Relaxed structures: CdSe2O5

In CdSe2O5, every Cd atom was replaced by Mg or Zn. Each began in the structure of CdSe2O5, and the atoms and the lattice relaxed within its symmetry.

ZnSe2O5 (C2/c), relaxed in PBEsol (VASP):
{"group": "C2/c", "cell": {"a": 7.95, "b": 10.662, "c": 5.581, "beta": 116.58}, "sites": [["O", "4e", 0, 0.0764, 0.75], ["O", "8f", 0.1471, 0.4357, 0.1629], ["O", "8f", 0.1913, 0.2903, 0.7217], ["Se", "8f", 0.1551, 0.14, 0.6146], ["Zn", "4e", 0, 0.4155, 0.75]]}

ZnSe2O5 (C2/c), held on the lattice of CdSe2O5, relaxed in PBEsol (VASP):
{"group": "C2/c", "cell": {"a": 8.098, "b": 11.346, "c": 5.918, "beta": 118.06}, "sites": [["O", "4e", 0, 0.0797, 0.75], ["O", "8f", 0.1415, 0.4315, 0.1306], ["O", "8f", 0.1918, 0.2835, 0.7346], ["Se", "8f", 0.1643, 0.1406, 0.6464], ["Zn", "4e", 0, 0.4023, 0.75]]}
